Relaxed structures: W2Si3C5

In W2Si3C5, a fraction x of the W atoms was replaced by Mo. Every composition used one cell of 10 atoms with 2 of these sites, and the atoms and the lattice relaxed.

MoWSi3C5 (Cm), relaxed in PBEsol (VASP):
{"group": "Cm", "cell": {"a": 16.048, "b": 3.116, "c": 4.76, "beta": 107.03}, "sites": [["C", "2a", 0.0004, 0, 0.9482], ["C", "2a", 0.1069, 0.5, 0.6275], ["C", "2a", 0.2007, 0, 0.1935], ["C", "2a", 0.2989, 0.5, 0.7899], ["C", "2a", 0.3936, 0, 0.4164], ["Mo", "2a", 0.4088, 0.5, 0.1721], ["Si", "2a", 0.2059, 0.5, 0.9679], ["Si", "2a", 0.2948, 0, 0.5578], ["Si", "2a", 0.4995, 0, 0.7276], ["W", "2a", 0.0905, 0, 0.3491]]}

Mo2Si3C5 (Imm2), relaxed in PBEsol (VASP):
{"group": "Imm2", "cell": {"a": 3.127, "b": 15.26, "c": 4.755}, "sites": [["C", "2b", 0, 0.5, 0.9468], ["C", "4d", 0, 0.1063, 0.0207], ["C", "4d", 0, 0.2996, 0.9905], ["Mo", "4d", 0, 0.4102, 0.2638], ["Si", "2a", 0, 0, 0.2296], ["Si", "4d", 0, 0.2058, 0.2618]]}
